Crystal record: TaMoNb4W6 (I4/mmm)

This crystal was modelled from TaNb2W3 (P4/mmm) by replacing 50% of the Ta by Mo in an ordered pattern.

Our DFT code relaxed the cell in r2SCAN, with our DFT code's soft PAW datasets, plane waves to 500 eV, Gaussian smearing of 0.1 eV. A copy was also relaxed with the hybrid HSE06 (our DFT code), PBEsol (our DFT code) and the hybrid HISS+SOC (our DFT code).

Computing times, on virtual CPUs of a shared AMD EPYC server
Method | k-points | One run
r2SCAN (our DFT code) | 6×6×6 | 66 s on 1 CPU
r2SCAN (VASP) | 6×6×6 | not given
PBEsol (our DFT code) | 6×6×6 | 33 s on 1 CPU
TPSS (VASP) | 6×6×6 | not given
HSE06 (our DFT code) | 6×6×6 | 52 s on 8 CPUs
HISS+SOC (our DFT code) | 6×6×6 | 4.8 min on 16 CPUs
One run is the wall time to compute the 12-atom cell from scratch, at fixed geometry with those k-points, plus any analysis of its bands, orbitals and charges, which differs between methods.

HSE06 tends to make a metal's bands too wide and its moments too large, so a GGA is often nearer to measurement. HISS+SOC tends to make a metal's bands too wide and its moments too large, so a GGA is often nearer to measurement. HISS is a doubly range-separated hybrid on PBE, with exact exchange only at middle range. The density of states is a broadened average over interpolated bands, and can be 20% or more from the value at the Fermi level itself.

The crystal is tetragonal, I4/mmm (No. 139), with a = 4.549 Å, c = 19.278 Å. Its sites are Nb 4e (0, 0, 0.1668), 4e (0, 0, 0.3344); Mo 2a (0, 0, 0); Ta 2b (0, 0, 1/2); W 4d (0, 1/2, 1/4), 8g (0, 1/2, 0.0820).

Property | Method and value
Formation energy (eV/atom) | r2SCAN gives −0.055, HSE06 gives −0.057, PBEsol gives −0.063
Volume per atom (Å³) | r2SCAN gives 16.62, HSE06 gives 16.48, PBEsol gives 16.32, HISS+SOC gives 16.44
Bulk modulus (GPa) | HSE06 gives 263, PBEsol gives 261
Density of states within 0.4 eV of E_F (states/eV per atom) | r2SCAN gives 0.57, HSE06 gives 0.49, PBEsol gives 0.57, HISS+SOC gives 0.48
Shear modulus (GPa) | HSE06 gives 84, PBEsol gives 104
Debye temperature from elasticity (K) | HSE06 gives 315, PBEsol gives 348

It has no band gap in r2SCAN, and the states at the Fermi level are mainly W d and Nb d. It has none in HSE06 or HISS+SOC either. The machine-learned potential PET-MAD-S 1.6 disagrees on the bulk modulus, giving 176 GPa.

At 0 K, r2SCAN finds no imaginary vibration at the zone centre.